SrCaSnP2 (Cmc21)

This crystal was built from SrCaZnP2 (Cmc21) by replacing Zn by Sn.

How was it computed?
r2SCAN: meta-GGA DFT (VASP), gave the structure
HSE06: hybrid DFT (VASP), at the r2SCAN geometry
PBEsol: plane-wave DFT (VASP), relaxed for itself

Computing times, on virtual CPUs of a shared Intel Xeon server
Method | k-points | One run
r2SCAN (VASP) | 8×5×8 | not given
r2SCAN (GPAW) | 8×5×8 | 18 min on 8 CPUs
PBEsol (VASP) | 8×5×8 | not given
GLLB-SC (GPAW) | 8×5×8 | 7.4 min on 6 CPUs
TASK (VASP) | 8×5×8 | not given
HSE06 (VASP) | 4×3×4 | not given
One run is the wall time to compute the 10-atom cell from scratch, at fixed geometry with those k-points, plus any analysis of its bands, orbitals and charges, which differs between methods.

An atom moved by 1.0 Å as the cell relaxed, so its bonds may not be those that it was built with. The cell's proportions changed by 22% as it relaxed. The formation energy's elemental references include orthorhombic P.

What does the calculation predict?
Property | Method and value
Band gap (eV) | r2SCAN gives 0.58, HSE06 gives 0.74, PBEsol gives 0.27
Formation energy (eV/atom) | r2SCAN gives −0.947, PBEsol gives −0.835
Volume per atom (Å³) | r2SCAN gives 27.01, PBEsol gives 25.99
Harmonic-mean electron mass (m_e) | r2SCAN gives 0.479

In r2SCAN the gap is indirect; the valence edge is mainly P p and Sn p. TASK in the program VASP disagrees on the band gap, giving 1.13 eV.

What is known of its stability?
At 0 K, the machine-learned potential PET-MAD-S 1.6 finds no imaginary vibration in a supercell of 20 atoms.

Where are the atoms?
The crystal is orthorhombic (Cmc21). Its primitive cell in fractional coordinates:
a, b, c = 3.948, 8.145, 8.626 Å; α, β, γ = 90°, 76.77°, 90°
P 0.1822 0.9592 0.6357
P 0.8178 0.4592 0.3643
P 0.4697 0.083 0.0607
P 0.5303 0.583 0.9393
Ca 0.0219 0.8486 0.9563
Ca 0.9781 0.3486 0.0437
Sn 0.3764 0.6452 0.2471
Sn 0.6236 0.1452 0.7529
Sr 0.1775 0.5422 0.6449
Sr 0.8225 0.0422 0.3551